Monoclinic NiZn2O3 from first principles

This crystal was modelled from CoZn2O3 (Imm2; itself made from ZnO by substitution) by replacing Co by Ni.

Method
The geometry is from PBEsol (VASP, 520 eV cutoff) under symmetry constraints. Values from the machine-learned potential SevenNet-l3i5 follow a separate relaxation.

Computing times, on virtual CPUs of a shared server
Method | k-points | One run
PBEsol (VASP) | 6×6×6 | 2.5 min on 6 CPUs
r2SCAN (VASP) | 6×6×6 | 10 min on 16 CPUs
SevenNet-l3i5 | n/a | under 1 s on 1 CPU
One run is the wall time to compute the 12-atom cell from scratch, at fixed geometry with those k-points, plus any analysis of its bands, orbitals and charges, which differs between methods.

To within 0.02 Å, the relaxed crystal has the higher symmetry Imm2. In a test of crystals so near a higher symmetry, about one in twenty had stopped over 1 meV per atom short of its minimum. PBEsol often misses the gap of magnetic compounds like this one. Bulk NiZn2O3 was computed with one antiparallel order, which can lower its symmetry. At its relaxed geometry under PBEsol, the parallel order ends about 100 meV per magnetic atom lower, so the moment, gap and stability given are not the ground state's.

Structure
The crystal is monoclinic (Cm). Its 12-atom cell in POSCAR format:
NiZn2O3
1.0
3.2956 0 4.303
3.2955 0 -4.3027
-1.6478 4.8902 2.1514
O Ni Zn
6 2 4
Direct
0.6347 0.8646 0
0.6239 0.2116 0.6704
0.1239 0.0412 0.3296
0.1347 0.3646 0
0.1239 0.7116 0.6704
0.6239 0.5412 0.3296
0.9938 0.0058 0
0.4938 0.5058 0
0.4994 0.8354 0.6689
0.4994 0.1665 0.3311
0.9994 0.3354 0.6689
0.9994 0.6664 0.3311

Zn has 4 O at 1.97 to 2.00 Å; Ni has 4 O at 1.90 to 1.96 Å.

Properties
Property | Method and value
Formation energy (eV/atom) | PBEsol gives −1.090
Volume per atom (Å³) | PBEsol gives 11.56, SevenNet-l3i5 gives 12.42
Bulk modulus (GPa) | SevenNet-l3i5 gives 107

It has no band gap in PBEsol. The force field rigid-ion Morse disagrees on the bulk modulus, giving 149 GPa. Local-orbital LDA in the program SIESTA has no result, as its relaxation didn't settle in 14 steps.

Stability
At 0 K, SevenNet-l3i5 finds no imaginary vibration at the zone centre.